Computed properties of MoFeCo2P2 (P-62m)

The starting structure is that of MnNiP (P-62m), with Ni replaced by Co and Mn replaced by equal parts of Mo and Fe in one ordered arrangement.

Structure relaxed by PBE in a DFT program. Relaxed separately: the machine-learned potential SevenNet-0 and r2SCAN.

Computing times, on virtual CPUs of a shared Intel Xeon (Granite Rapids) server
Method | k-points | One run
PBE | 7×7×5 | 3.7 min on 4 CPUs
r2SCAN | 7×7×5 | 1.9 min on 8 CPUs
SevenNet-0 | n/a | under 1 s on 1 CPU
One run is the wall time to compute the 18-atom cell from scratch, at fixed geometry with those k-points, plus any analysis of its bands, orbitals and charges, which differs between methods.

The density of states is a broadened average over interpolated bands, and can be 20% or more from the value at the Fermi level itself. The formation energy's elemental references include orthorhombic P. The spins were started parallel, and another order may lie lower.

The crystal is hexagonal (P-62m). Its primitive cell in extended XYZ format, in Å:
18
Lattice="0 4.9957 2.8843 0 -4.9957 2.8843 7.2195 0 0" pbc="T T T"
P 0 0 0
P 1.914 -1.665 2.884
P 1.914 1.665 2.884
P 3.61 0 0
P 5.306 -1.665 2.884
P 5.306 1.665 2.884
Fe 3.61 3.014 1.74
Fe 3.61 -3.014 1.74
Fe 3.61 0 2.289
Co 1.869 1.282 0.74
Co 1.869 -1.282 0.74
Co 1.869 0 4.288
Co 5.35 1.282 0.74
Co 5.35 -1.282 0.74
Co 5.35 0 4.288
Mo 0 2.938 1.696
Mo 0 -2.938 1.696
Mo 0 0 2.376

At 0 K, SevenNet-0 finds no imaginary vibration in a supercell of 72 atoms.

Property | PBE | SevenNet-0 | r2SCAN
Formation energy (eV/atom) | −0.576 | −0.625 | n/a
Spin moment per atom (μB) | 0.44 | n/a | 0.57
Volume per atom (Å³) | 11.56 | 11.63 | n/a
Bulk modulus (GPa) | n/a | 181 | n/a
Density of states within 0.4 eV of E_F (states/eV per atom) | 0.75 | n/a | 0.57

It has no band gap in PBE, and the states at the Fermi level are mainly Co d, Mo d and Fe d.